Monoclinic Fe3CoNi8 from first principles

The starting structure is that of Ni3Fe (Pm-3m), with 1/9 of the Ni replaced by Co in one ordered arrangement.

We optimised the atoms and lattice with plane-wave PBE in our DFT code, keeping the symmetry. We then ran r2SCAN (our DFT code) on the result. For comparison we relaxed it with the machine-learned potential MACE-MPA-0.

Computing times, on virtual CPUs of a shared Intel Xeon (Granite Rapids) server
Method | k-points | One run
PBE (our DFT code) | 7×9×4 | 2 min on 8 CPUs
r2SCAN (our DFT code) | 7×9×4 | 2.8 min on 6 CPUs
MACE-MPA-0 | n/a | under 1 s on 1 CPU
One run is the wall time to compute the 12-atom cell from scratch, at fixed geometry with those k-points, plus any analysis of its bands, orbitals and charges, which differs between methods.

The density of states is a broadened average over interpolated bands, and can be 20% or more from the value at the Fermi level itself. The spins were started parallel, and another order may lie lower. The k-mesh alone can make changes of about 3% in the density of states, so its trend here is hardly resolved.

Monoclinic, P2/m (No. 10), with a = 5.026 Å, b = 3.525 Å, c = 7.906 Å, β = 107.8°
Fe 2m (0.336, 0, 0.164), 1c (0, 0, 1/2)
Co 1e (1/2, 1/2, 0)
Ni 2m (0.164, 0, 0.833), 2n (0.332, 1/2, 0.667), 1g (1/2, 0, 1/2), 2n (0.169, 1/2, 0.334), 1b (0, 1/2, 0)

Property | PBE | MACE-MPA-0 | r2SCAN
Formation energy (eV/atom) | −0.084 | −0.079 | n/a
Spin moment per atom (μB) | 1.27 | n/a | 1.40
Volume per atom (Å³) | 11.12 | 11.18 | n/a
Bulk modulus (GPa) | n/a | 206 | n/a
Density of states within 0.4 eV of E_F (states/eV per atom) | 0.82 | n/a | 0.56
Highest phonon at Γ (cm⁻¹) | 275 | 264 | n/a

It has no band gap in PBE, and the states at the Fermi level are mainly Ni d. Local-orbital LDA in the program CP2K has no result, as it didn't converge within the allowed steps.

At 0 K, PBE finds no imaginary vibration at the zone centre.